Relaxed structures: Ti

The amount of Sr in Ti was varied, by putting it in place of one Ti atom in cells of 48, 32 and 18 atoms. In each cell the atoms and the lattice relaxed.

Ti (P63/mmc), relaxed in rev-vdW-DF2 (VASP):
{"group": "P6_3/mmc", "cell": {"a": 2.913, "c": 4.605}, "sites": [["Ti", "2c", "1/3", "2/3", 0.25]]}

Sr substituting for Ti in Ti (P63/mmc), 2.08% Sr, relaxed in r2SCAN (our DFT code):
{"group": "P-62m", "cell": {"a": 10.235, "c": 9.324}, "sites": [["Sr", "1a", 0, 0, 0], ["Ti", "1b", 0, 0, 0.5], ["Ti", "2c", "1/3", "2/3", 0], ["Ti", "2d", "1/3", "2/3", 0.5], ["Ti", "3f", 0, 0.4994, 0], ["Ti", "3g", 0, 0.5009, 0.5], ["Ti", "6i", 0, 0.3313, 0.2513], ["Ti", "6i", 0, 0.8229, 0.2595], ["Ti", "6j", 0.172, 0.8259, 0], ["Ti", "6k", 0.1671, 0.3366, 0.5], ["Ti", "12l", 0.1675, 0.6648, 0.2514]]}

Sr substituting for Ti in Ti (P63/mmc), 2.08% Sr, relaxed in PBEsol (our DFT code):
{"group": "P-62m", "cell": {"a": 10.113, "c": 9.223}, "sites": [["Sr", "1a", 0, 0, 0], ["Ti", "1b", 0, 0, 0.5], ["Ti", "2c", "1/3", "2/3", 0], ["Ti", "2d", "1/3", "2/3", 0.5], ["Ti", "3f", 0, 0.4993, 0], ["Ti", "3g", 0, 0.5006, 0.5], ["Ti", "6i", 0, 0.3314, 0.2513], ["Ti", "6i", 0, 0.8229, 0.2595], ["Ti", "6j", 0.1719, 0.825, 0], ["Ti", "6k", 0.1669, 0.3361, 0.5], ["Ti", "12l", 0.1675, 0.6648, 0.2513]]}

Sr substituting for Ti in Ti (P63/mmc), 2.08% Sr, relaxed in HSE06 (our DFT code):
{"group": "P-62m", "cell": {"a": 10.208, "c": 9.302}, "sites": [["Sr", "1a", 0, 0, 0], ["Ti", "1b", 0, 0, 0.5], ["Ti", "2c", "1/3", "2/3", 0], ["Ti", "2d", "1/3", "2/3", 0.5], ["Ti", "3f", 0, 0.4993, 0], ["Ti", "3g", 0, 0.5009, 0.5], ["Ti", "6i", 0, 0.3311, 0.2514], ["Ti", "6i", 0, 0.8231, 0.2588], ["Ti", "6j", 0.1714, 0.8269, 0], ["Ti", "6k", 0.1674, 0.3368, 0.5], ["Ti", "12l", 0.1673, 0.665, 0.2512]]}

Sr substituting for Ti in Ti (P63/mmc), 2.08% Sr, relaxed in HSEsol (our DFT code):
{"group": "P-62m", "cell": {"a": 10.123, "c": 9.202}, "sites": [["Sr", "1a", 0, 0, 0], ["Ti", "1b", 0, 0, 0.5], ["Ti", "2c", "1/3", "2/3", 0], ["Ti", "2d", "1/3", "2/3", 0.5], ["Ti", "3f", 0, 0.4992, 0], ["Ti", "3g", 0, 0.5007, 0.5], ["Ti", "6i", 0, 0.3312, 0.2515], ["Ti", "6i", 0, 0.8233, 0.2587], ["Ti", "6j", 0.1713, 0.8267, 0], ["Ti", "6k", 0.1674, 0.3367, 0.5], ["Ti", "12l", 0.1673, 0.6649, 0.2513]]}

Sr substituting for Ti in Ti (P63/mmc), 3.12% Sr, relaxed in r2SCAN (our DFT code):
{"group": "Imm2", "cell": {"a": 9.34, "b": 11.857, "c": 10.277}, "sites": [["Sr", "2b", 0, 0.5, 0.7919], ["Ti", "2a", 0, 0, 0.2927], ["Ti", "2a", 0, 0, 0.7889], ["Ti", "2b", 0, 0.5, 0.2928], ["Ti", "4c", 0.2425, 0, 0.4699], ["Ti", "4c", 0.249, 0, 0.9595], ["Ti", "4d", 0, 0.1241, 0.0368], ["Ti", "4d", 0, 0.1255, 0.543], ["Ti", "4d", 0, 0.2417, 0.7894], ["Ti", "4d", 0, 0.2501, 0.2938], ["Ti", "4d", 0, 0.3686, 0.5322], ["Ti", "4d", 0, 0.37, 0.0544], ["Ti", "8e", 0.2401, 0.1332, 0.2014], ["Ti", "8e", 0.249, 0.253, 0.9559], ["Ti", "8e", 0.2498, 0.375, 0.2117]]}

Sr substituting for Ti in Ti (P63/mmc), 3.12% Sr, relaxed in PBEsol (our DFT code):
{"group": "Imm2", "cell": {"a": 9.246, "b": 11.711, "c": 10.15}, "sites": [["Sr", "2a", 0, 0, 0.2082], ["Ti", "2a", 0, 0, 0.7065], ["Ti", "2b", 0, 0.5, 0.2111], ["Ti", "2b", 0, 0.5, 0.7075], ["Ti", "4c", 0.2425, 0.5, 0.53], ["Ti", "4c", 0.2487, 0.5, 0.0404], ["Ti", "4d", 0, 0.1299, 0.9448], ["Ti", "4d", 0, 0.1319, 0.4686], ["Ti", "4d", 0, 0.2509, 0.7064], ["Ti", "4d", 0, 0.2589, 0.211], ["Ti", "4d", 0, 0.3749, 0.457], ["Ti", "4d", 0, 0.376, 0.9631], ["Ti", "8e", 0.2404, 0.3668, 0.7989], ["Ti", "8e", 0.249, 0.2469, 0.0443], ["Ti", "8e", 0.2496, 0.1248, 0.788]]}

Sr substituting for Ti in Ti (P63/mmc), 3.12% Sr, relaxed in HSE06 (our DFT code):
{"group": "Imm2", "cell": {"a": 9.335, "b": 11.815, "c": 10.25}, "sites": [["Sr", "2b", 0, 0.5, 0.7925], ["Ti", "2a", 0, 0, 0.2923], ["Ti", "2a", 0, 0, 0.7892], ["Ti", "2b", 0, 0.5, 0.2931], ["Ti", "4c", 0.2419, 0, 0.4692], ["Ti", "4c", 0.2487, 0, 0.9592], ["Ti", "4d", 0, 0.125, 0.0374], ["Ti", "4d", 0, 0.1265, 0.5442], ["Ti", "4d", 0, 0.2425, 0.7907], ["Ti", "4d", 0, 0.2505, 0.2935], ["Ti", "4d", 0, 0.3703, 0.533], ["Ti", "4d", 0, 0.3707, 0.0528], ["Ti", "8e", 0.2413, 0.1331, 0.2016], ["Ti", "8e", 0.2495, 0.2527, 0.9558], ["Ti", "8e", 0.2497, 0.375, 0.2108]]}

Sr substituting for Ti in Ti (P63/mmc), 3.12% Sr, relaxed in HSEsol (our DFT code):
{"group": "Imm2", "cell": {"a": 9.243, "b": 11.709, "c": 10.157}, "sites": [["Sr", "2b", 0, 0.5, 0.7918], ["Ti", "2a", 0, 0, 0.2923], ["Ti", "2a", 0, 0, 0.7894], ["Ti", "2b", 0, 0.5, 0.2928], ["Ti", "4c", 0.2429, 0, 0.4692], ["Ti", "4c", 0.2486, 0, 0.9594], ["Ti", "4d", 0, 0.125, 0.0374], ["Ti", "4d", 0, 0.1258, 0.5438], ["Ti", "4d", 0, 0.2427, 0.7904], ["Ti", "4d", 0, 0.2504, 0.2931], ["Ti", "4d", 0, 0.3702, 0.533], ["Ti", "4d", 0, 0.3709, 0.0524], ["Ti", "8e", 0.2415, 0.1328, 0.2019], ["Ti", "8e", 0.2495, 0.2527, 0.9562], ["Ti", "8e", 0.2497, 0.375, 0.2111]]}

Sr substituting for Ti in Ti (P63/mmc), 5.56% Sr, relaxed in r2SCAN (our DFT code):
{"group": "R3m", "cell": {"a": 8.951, "c": 14.166}, "sites": [["Sr", "3a", 0, 0, 0.0258], ["Ti", "3a", 0, 0, 0.3588], ["Ti", "3a", 0, 0, 0.6966], ["Ti", "9b", 0.0962, 0.5481, 0.5204], ["Ti", "9b", 0.0977, 0.5489, 0.8649], ["Ti", "9b", 0.1107, 0.5554, 0.1954], ["Ti", "18c", 0.0033, 0.3465, 0.0294]]}

Sr substituting for Ti in Ti (P63/mmc), 5.56% Sr, relaxed in PBEsol (our DFT code):
{"group": "R3m", "cell": {"a": 8.841, "c": 14.007}, "sites": [["Sr", "3a", 0, 0, 0.6926], ["Ti", "3a", 0, 0, 0.0261], ["Ti", "3a", 0, 0, 0.3633], ["Ti", "9b", 0.0962, 0.5481, 0.1876], ["Ti", "9b", 0.0982, 0.5491, 0.5318], ["Ti", "9b", 0.1107, 0.5554, 0.8621], ["Ti", "18c", 0.0034, 0.3468, 0.6956]]}

Sr substituting for Ti in Ti (P63/mmc), 5.56% Sr, relaxed in rev-vdW-DF2 (VASP):
{"group": "R3m", "cell": {"a": 8.884, "c": 14.065}, "sites": [["Sr", "3a", 0, 0, 0.0255], ["Ti", "3a", 0, 0, 0.3591], ["Ti", "3a", 0, 0, 0.6969], ["Ti", "9b", 0.0953, 0.5477, 0.5206], ["Ti", "9b", 0.0979, 0.5489, 0.8651], ["Ti", "9b", 0.1108, 0.5554, 0.1956], ["Ti", "18c", 0.0041, 0.3475, 0.0291]]}

Sr substituting for Ti in Ti (P63/mmc), 5.56% Sr, relaxed in HSE06 (our DFT code):
{"group": "R3m", "cell": {"a": 8.924, "c": 14.174}, "sites": [["Sr", "3a", 0, 0, 0.6931], ["Ti", "3a", 0, 0, 0.0256], ["Ti", "3a", 0, 0, 0.3648], ["Ti", "9b", 0.0967, 0.5484, 0.5299], ["Ti", "9b", 0.0976, 0.5488, 0.1859], ["Ti", "9b", 0.1106, 0.2211, 0.1936], ["Ti", "18c", 0.0029, 0.3454, 0.698]]}

Sr substituting for Ti in Ti (P63/mmc), 5.56% Sr, relaxed in HSEsol (our DFT code):
{"group": "R3m", "cell": {"a": 8.848, "c": 14.0}, "sites": [["Sr", "3a", 0, 0, 0.6932], ["Ti", "3a", 0, 0, 0.0249], ["Ti", "3a", 0, 0, 0.3641], ["Ti", "9b", 0.0971, 0.5485, 0.5303], ["Ti", "9b", 0.0981, 0.5491, 0.1868], ["Ti", "9b", 0.1107, 0.2214, 0.1941], ["Ti", "18c", 0.0026, 0.345, 0.6974]]}
